Relaxed structures: CoGa2O6

In CoGa2O6, the spins of the Co atoms were started parallel, alternating in sign from one plane of Co to the next, or absent. Indices refer to the conventional cell of the ordered crystal (Pnnm). The atoms, the lattice and the sizes of the moments relaxed in each state.

CoGa2O6 (Pnnm), spins ferromagnetic, relaxed in r2SCAN (VASP):
{"group": "Pnnm", "cell": {"a": 4.496, "b": 4.946, "c": 8.239}, "sites": [["Co", "2c", 0, 0.5, 0], ["Ga", "4e", 0, 0, 0.1908], ["O", "4g", 0.2022, 0.1792, 0], ["O", "8h", 0.2237, 0.6591, 0.16]]}

CoGa2O6 (Pnnm), spins ferromagnetic, relaxed in PBEsol (VASP):
{"group": "Pnnm", "cell": {"a": 4.51, "b": 4.942, "c": 8.187}, "sites": [["Co", "2c", 0, 0.5, 0], ["Ga", "4e", 0, 0, 0.1928], ["O", "4g", 0.2038, 0.1874, 0], ["O", "8h", 0.2238, 0.6627, 0.16]]}

CoGa2O6 (Pnnm), spins alternating (001) planes, relaxed in r2SCAN (VASP):
{"group": "Pnnm", "cell": {"a": 4.517, "b": 4.936, "c": 8.261}, "sites": [["Co", "2c", 0, 0.5, 0], ["Ga", "4e", 0, 0, 0.1911], ["O", "4g", 0.1999, 0.1754, 0], ["O", "8h", 0.2224, 0.6569, 0.16]]}

CoGa2O6 (started in Pnnm), spins alternating (001) planes, relaxed in PBEsol (VASP):
{"group": "P2/m", "cell": {"a": 4.525, "b": 8.199, "c": 4.928, "beta": 90.0}, "sites": [["Co", "1c", 0, 0, 0.5], ["Co", "1e", 0.5, 0.5, 0], ["Ga", "2i", 0, 0.1932, 0], ["Ga", "2l", 0.5, 0.3069, 0.5], ["O", "2m", 0.2023, 0, 0.1857], ["O", "2n", 0.2976, 0.5, 0.686], ["O", "4o", 0.2234, 0.1598, 0.6618], ["O", "4o", 0.2766, 0.3402, 0.1619]]}

CoGa2O6 (Pnnm), no spin, relaxed in r2SCAN (VASP):
{"group": "Pnnm", "cell": {"a": 4.318, "b": 4.935, "c": 8.353}, "sites": [["Co", "2c", 0, 0.5, 0], ["Ga", "4e", 0, 0, 0.1892], ["O", "4g", 0.2146, 0.1831, 0], ["O", "8h", 0.2326, 0.6648, 0.1572]]}

CoGa2O6 (Pnnm), no spin, relaxed in PBEsol (VASP):
{"group": "Pnnm", "cell": {"a": 4.352, "b": 4.922, "c": 8.32}, "sites": [["Co", "2c", 0, 0.5, 0], ["Ga", "4e", 0, 0, 0.1914], ["O", "4g", 0.2137, 0.1874, 0], ["O", "8h", 0.2319, 0.6662, 0.1567]]}
